Trigonal Sc4CoZnAl2 from first principles

This crystal was built from Sc4CoZnGa2 (R-3m) by replacing Ga by Al.

Method
The geometry is from PBEsol (VASP, 450 eV cutoff) under symmetry constraints. Single-point runs followed with r2SCAN (GPAW). Values from the machine-learned potential SevenNet-0 follow a separate relaxation.

Computing times, on virtual CPUs of a shared Intel Xeon server
Method | k-points | One run
PBEsol (VASP) | 9×9×9 | not given
r2SCAN (GPAW) | 9×9×9 | 53 min on 8 CPUs
SevenNet-0 | n/a | under 1 s on 1 CPU
PBEsol+DMFT (w2dynamics) | 8×8×8 | not given
One run is the wall time to compute the 8-atom cell from scratch, at fixed geometry with those k-points, plus any analysis of its bands, orbitals and charges, which differs between methods. DMFT's k-points and times are for primitive cells, which can have fewer atoms, and one run covers its bands and all the iterations of its loop.

The density of states is a broadened average over interpolated bands, and can be 20% or more from the value at the Fermi level itself. The spins were started parallel, and another order may lie lower. The k-mesh alone can make changes of about 3% in the density of states, so its trend here is hardly resolved.

Structure
The crystal is trigonal (R-3m). Its primitive cell in extended XYZ format, in Å:
8
Lattice="-4.6544 0 0 2.3272 -4.0309 0 2.3272 1.3436 7.5522" pbc="T T T"
Sc 0 0 2.736
Sc 0 -2.687 4.816
Sc -2.327 -1.344 0.878
Sc 2.327 -1.344 6.675
Co 0 0 0
Zn 2.327 -1.344 3.776
Al 0 0 5.627
Al 0 -2.687 1.925

Properties
Property | PBEsol | SevenNet-0 | r2SCAN
Formation energy (eV/atom) | −0.391 | −0.420 | n/a
Spin moment per atom (μB) | 0.06 | n/a | 0.08
Volume per atom (Å³) | 17.71 | 18.23 | n/a
Bulk modulus (GPa) | n/a | 73 | n/a
Density of states within 0.4 eV of E_F (states/eV per atom) | 0.59 | n/a | 0.46

It has no band gap in PBEsol. Dynamical mean-field theory (PBEsol+DMFT in w2dynamics; U = 7.3 eV and J = 0.88 eV on Co d) describes the paramagnet at 600 K. Such results depend on U and J. The paramagnet is a Fermi liquid. It has a mass enhancement of 1.5 and no large unscreened d moment.

Stability
At 0 K, SevenNet-0 finds no imaginary vibration in a supercell of 64 atoms.